Sr2CuInO3Se (P4/nmm)

This crystal was derived from Sr2CuInO3S (P4/nmm) by replacing S by Se.

Method
We optimised the atoms and lattice with plane-wave HSE06 in our DFT code, keeping the symmetry. We then ran G0W0@r2SCAN (VASP) on the result. For comparison we relaxed it with r2SCAN (our DFT code).

Computing times, on virtual CPUs of a shared AMD EPYC server
Method | k-points | One run
HSE06 (our DFT code) | 5×5×2 | 2.1 min on 2 CPUs
r2SCAN (our DFT code) | 6×6×2 | 85 s on 1 CPU
r2SCAN+D3(BJ) (VASP) | 6×6×2 | not given
HISS+SOC (our DFT code) | 4×4×1 | 4.8 min on 6 CPUs
G0W0@r2SCAN (VASP) | 4×4×1 | not given
evGW0@r2SCAN (VASP) | 3×3×1 | not given
One run is the wall time to compute the 16-atom cell from scratch, at fixed geometry with those k-points, plus any analysis of its bands, orbitals and charges, which differs between methods. Semilocal runs correct the energies, forces and stresses of HSE06 (our DFT code) and HISS+SOC (our DFT code) for a coarse k-mesh, and a single run's time leaves them out.

The G0W0@r2SCAN gap is rough, as its basis and k-mesh aren't fully converged.

Structure
Tetragonal, P4/nmm (No. 129, origin choice 1), with a = 4.124 Å, c = 15.890 Å
O 2c (0, 1/2, 0.4369), 4f (0, 0, 0.2833)
Se 2c (0, 1/2, 0.0924)
Cu 2a (0, 0, 0)
Sr 2c (1/2, 0, 0.1868), 2c (1/2, 0, 0.4158)
In 2c (0, 1/2, 0.3061)

Stability
At 0 K, HSE06 finds it unstable, with imaginary vibration at the zone centre (down to 62i cm⁻¹).

Properties
Property | HSE06 | G0W0@r2SCAN | r2SCAN
Band gap (eV) | 1.61 | 1.47 | 0.89
Formation energy (eV/atom) | −1.903 | n/a | −2.036
Volume per atom (Å³) | 16.89 | n/a | 16.84
Harmonic-mean electron mass (m_e) | n/a | n/a | 0.230

In HSE06 the gap is direct. The self-consistent evGW0@r2SCAN in the program VASP gives a band gap of 1.51 eV. The hybrid HISS+SOC in our DFT code disagrees on the band gap, giving 2.18 eV. PBEsol in our DFT code disagrees on the band gap, giving 0.43 eV.

Experiment
The measured lattice constant a is 4.12638 Å (Malik et al., 2024), while HSE06 gives 4.124 Å. The measured lattice constant c is 15.8211 Å (Malik et al., 2024), while HSE06 gives 15.890 Å. The measured band gap is 1.88 eV (Malik et al., 2024), while G0W0@r2SCAN gives 1.47 eV.